Relaxed structures: Co8N

In Co8N, one N atom in 4 was replaced by C, O or P. All runs used one cell of 36 atoms, in which the atoms and the lattice relaxed.

Co8N (Fm-3m), spin-polarized, relaxed in r2SCAN:
{"group": "Fm-3m", "cell": {"a": 7.172}, "sites": [["Co", "8c", 0.25, 0.25, 0.25], ["Co", "24e", 0, 0, 0.2618], ["N", "4a", 0, 0, 0]]}

C substituting for N in Co8N (Fm-3m), 1 in 4, spin-polarized, relaxed in r2SCAN:
{"group": "Pm-3m", "cell": {"a": 7.173}, "sites": [["C", "1a", 0, 0, 0], ["Co", "6e", 0, 0, 0.2617], ["Co", "6f", 0.2616, 0.5, 0.5], ["Co", "8g", 0.2491, 0.2491, 0.2491], ["Co", "12h", 0, 0.2389, 0.5], ["N", "3c", 0, 0.5, 0.5]]}

C substituting for N in Co8N (Fm-3m), 1 in 4, spin-polarized, relaxed in PBEsol:
{"group": "Pm-3m", "cell": {"a": 7.09}, "sites": [["C", "1a", 0, 0, 0], ["Co", "6e", 0, 0, 0.2607], ["Co", "6f", 0.2592, 0.5, 0.5], ["Co", "8g", 0.2492, 0.2492, 0.2492], ["Co", "12h", 0, 0.2412, 0.5], ["N", "3c", 0, 0.5, 0.5]]}

O substituting for N in Co8N (Fm-3m), 1 in 4, spin-polarized, relaxed in r2SCAN:
{"group": "Pm-3m", "cell": {"a": 7.194}, "sites": [["Co", "6e", 0, 0, 0.2692], ["Co", "6f", 0.2618, 0.5, 0.5], ["Co", "8g", 0.2503, 0.2503, 0.2503], ["Co", "12h", 0, 0.239, 0.5], ["N", "3c", 0, 0.5, 0.5], ["O", "1a", 0, 0, 0]]}

O substituting for N in Co8N (Fm-3m), 1 in 4, spin-polarized, relaxed in PBEsol:
{"group": "Pm-3m", "cell": {"a": 7.107}, "sites": [["Co", "6e", 0, 0, 0.2663], ["Co", "6f", 0.2595, 0.5, 0.5], ["Co", "8g", 0.2497, 0.2497, 0.2497], ["Co", "12h", 0, 0.2411, 0.5], ["N", "3c", 0, 0.5, 0.5], ["O", "1a", 0, 0, 0]]}

P substituting for N in Co8N (Fm-3m), 1 in 4, spin-polarized, relaxed in r2SCAN:
{"group": "Pm-3m", "cell": {"a": 7.25}, "sites": [["Co", "6e", 0, 0, 0.2854], ["Co", "6f", 0.2623, 0.5, 0.5], ["Co", "8g", 0.2492, 0.2492, 0.2492], ["Co", "12h", 0, 0.2431, 0.5], ["N", "3c", 0, 0.5, 0.5], ["P", "1a", 0, 0, 0]]}

P substituting for N in Co8N (Fm-3m), 1 in 4, spin-polarized, relaxed in PBEsol:
{"group": "Pm-3m", "cell": {"a": 7.162}, "sites": [["Co", "6e", 0, 0, 0.2853], ["Co", "6f", 0.2595, 0.5, 0.5], ["Co", "8g", 0.2487, 0.2487, 0.2487], ["Co", "12h", 0, 0.2449, 0.5], ["N", "3c", 0, 0.5, 0.5], ["P", "1a", 0, 0, 0]]}
